Relaxed structures: La3FeAl3Si2

Films of La3FeAl3Si2 with (10-10) faces were cut to different thicknesses. Each has the bulk's composition, and bare surfaces. Indices refer to the conventional cell of the ordered crystal (P-62m). The in-plane lattice was held at the bulk's, and all atoms relaxed.

La3FeAl3Si2 (P-62m), relaxed in PBEsol:
{"group": "P-62m", "cell": {"a": 7.026, "c": 4.375}, "sites": [["Al", "3f", 0, 0.2259, 0], ["Fe", "1b", 0, 0, 0.5], ["La", "3g", 0, 0.6019, 0.5], ["Si", "2c", "1/3", "2/3", 0]]}

La3FeAl3Si2 (P-62m), relaxed in r2SCAN+rVV10:
{"group": "P-62m", "cell": {"a": 7.111, "c": 4.403}, "sites": [["Al", "3g", 0, 0.2225, 0.5], ["Fe", "1a", 0, 0, 0], ["La", "3f", 0, 0.6011, 0], ["Si", "2d", "1/3", "2/3", 0.5]]}

The (10-10) surface of La3FeAl3Si2 (P-62m), 6.1 Å film, spin-polarized, relaxed in r2SCAN:
9
Lattice="4.4059 0 0 0 7.146 0 0 0 17.8527" pbc="T T F"
La 0 5.066 6.335
Si 2.203 7.026 6.888
Al 2.203 2.75 7.589
La 0 0.685 8.926
Fe 0 3.608 8.926
Al 2.203 5.326 8.926
Al 2.203 2.75 10.264
Si 2.203 7.026 10.965
La 0 5.066 11.518

The (10-10) surface of La3FeAl3Si2 (P-62m), 6.1 Å film, spin-polarized, relaxed in PBEsol:
9
Lattice="4.3748 0 0 0 7.0258 0 0 0 17.8527" pbc="T T F"
La 0 4.875 6.494
Si 2.187 6.929 6.916
Al 2.187 2.721 7.641
La 0 0.694 8.926
Fe 0 3.667 8.926
Al 2.187 5.232 8.926
Al 2.187 2.721 10.212
Si 2.187 6.929 10.937
La 0 4.875 11.359

The (10-10) surface of La3FeAl3Si2 (P-62m), 6.1 Å film, spin-polarized, relaxed in r2SCAN+rVV10:
9
Lattice="4.4011 0 0 0 7.1136 0 0 0 17.8527" pbc="T T F"
La 0 5.04 6.338
Si 2.201 7.007 6.889
Al 2.201 2.728 7.587
La 0 0.68 8.926
Fe 0 3.595 8.926
Al 2.201 5.299 8.926
Al 2.201 2.728 10.266
Si 2.201 7.007 10.964
La 0 5.04 11.515

The (10-10) surface of La3FeAl3Si2 (P-62m), 12.2 Å film, relaxed in r2SCAN:
18
Lattice="4.4059 0 0 0 7.146 0 0 0 23.9373" pbc="T T F"
La 0 4.911 6.508
Si 2.203 7.002 6.916
Al 2.203 2.927 7.824
La 0 0.728 8.814
Al 2.203 5.33 8.896
Fe 0 3.753 9.21
Al 2.203 2.681 10.435
Si 2.203 7.092 10.938
La 0 4.879 11.292
La 0 1.306 12.645
Si 2.203 3.519 12.999
Al 2.203 6.254 13.503
Fe 0 0.18 14.728
Al 2.203 1.757 15.042
La 0 4.301 15.124
Al 2.203 6.5 16.113
Si 2.203 3.429 17.021
La 0 1.338 17.43

The (10-10) surface of La3FeAl3Si2 (P-62m), 12.2 Å film, relaxed in PBEsol:
18
Lattice="4.3748 0 0 0 7.0258 0 0 0 23.9373" pbc="T T F"
La 0 4.846 6.577
Si 2.187 6.955 6.98
Al 2.187 2.785 7.792
La 0 0.7 8.878
Al 2.187 5.207 8.935
Fe 0 3.689 9.182
Al 2.187 2.658 10.427
Si 2.187 6.976 10.958
La 0 4.826 11.324
La 0 1.313 12.614
Si 2.187 3.463 12.98
Al 2.187 6.17 13.51
Fe 0 0.176 14.755
Al 2.187 1.694 15.002
La 0 4.213 15.06
Al 2.187 6.297 16.145
Si 2.187 3.442 16.957
La 0 1.333 17.36

The (10-10) surface of La3FeAl3Si2 (P-62m), 12.2 Å film, relaxed in r2SCAN+rVV10:
18
Lattice="4.4011 0 0 0 7.1136 0 0 0 23.9373" pbc="T T F"
La 0 4.896 6.522
Si 2.201 7.002 6.934
Al 2.201 2.884 7.811
La 0 0.718 8.836
Al 2.201 5.293 8.903
Fe 0 3.738 9.209
Al 2.201 2.674 10.431
Si 2.201 7.059 10.946
La 0 4.862 11.299
La 0 1.305 12.638
Si 2.201 3.502 12.991
Al 2.201 6.231 13.506
Fe 0 0.181 14.728
Al 2.201 1.736 15.034
La 0 4.275 15.101
Al 2.201 6.441 16.126
Si 2.201 3.445 17.003
La 0 1.339 17.415

The (10-10) surface of La3FeAl3Si2 (P-62m), 18.3 Å film, relaxed in r2SCAN:
27
Lattice="4.4059 0 0 0 7.146 0 0 0 30.0218" pbc="T T F"
La 0 4.941 6.441
Si 2.203 7.01 6.847
Al 2.203 2.995 7.766
La 0 0.782 8.724
Al 2.203 5.386 8.853
Fe 0 3.764 9.18
Al 2.203 2.729 10.365
Si 2.203 7.128 10.874
La 0 4.946 11.248
La 0 1.34 12.543
Si 2.203 3.513 12.948
Al 2.203 6.264 13.614
Al 2.203 1.446 15.011
La 0 4.219 15.011
Fe 0 7.076 15.011
Al 2.203 6.264 16.408
Si 2.203 3.513 17.074
La 0 1.34 17.479
La 0 4.946 18.773
Si 2.203 7.128 19.148
Al 2.203 2.729 19.657
Fe 0 3.764 20.842
Al 2.203 5.386 21.168
La 0 0.782 21.298
Al 2.203 2.995 22.256
Si 2.203 7.01 23.174
La 0 4.941 23.581

The (10-10) surface of La3FeAl3Si2 (P-62m), 18.3 Å film, relaxed in PBEsol:
27
Lattice="4.3748 0 0 0 7.0258 0 0 0 30.0218" pbc="T T F"
La 0 4.866 6.578
Si 2.187 6.966 6.981
Al 2.187 2.815 7.779
La 0 0.736 8.862
Al 2.187 5.234 8.949
Fe 0 3.675 9.193
Al 2.187 2.691 10.413
Si 2.187 6.999 10.959
La 0 4.876 11.333
La 0 1.343 12.582
Si 2.187 3.471 12.989
Al 2.187 6.183 13.621
Al 2.187 1.511 15.011
La 0 4.172 15.011
Fe 0 7.018 15.011
Al 2.187 6.183 16.401
Si 2.187 3.471 17.033
La 0 1.343 17.44
La 0 4.876 18.689
Si 2.187 6.999 19.063
Al 2.187 2.691 19.609
Fe 0 3.675 20.829
Al 2.187 5.234 21.073
La 0 0.736 21.16
Al 2.187 2.815 22.243
Si 2.187 6.966 23.041
La 0 4.866 23.444

The (10-10) surface of La3FeAl3Si2 (P-62m), 18.3 Å film, relaxed in r2SCAN+rVV10:
27
Lattice="4.4011 0 0 0 7.1136 0 0 0 30.0218" pbc="T T F"
La 0 4.925 6.473
Si 2.201 7.014 6.885
Al 2.201 2.939 7.764
La 0 0.766 8.769
Al 2.201 5.34 8.877
Fe 0 3.744 9.189
Al 2.201 2.72 10.374
Si 2.201 7.09 10.901
La 0 4.924 11.272
La 0 1.34 12.553
Si 2.201 3.501 12.959
Al 2.201 6.241 13.618
Al 2.201 1.463 15.011
La 0 4.203 15.011
Fe 0 7.065 15.011
Al 2.201 6.241 16.404
Si 2.201 3.501 17.062
La 0 1.34 17.469
La 0 4.924 18.75
Si 2.201 7.09 19.121
Al 2.201 2.72 19.647
Fe 0 3.744 20.833
Al 2.201 5.34 21.145
La 0 0.766 21.253
Al 2.201 2.939 22.258
Si 2.201 7.014 23.137
La 0 4.925 23.549
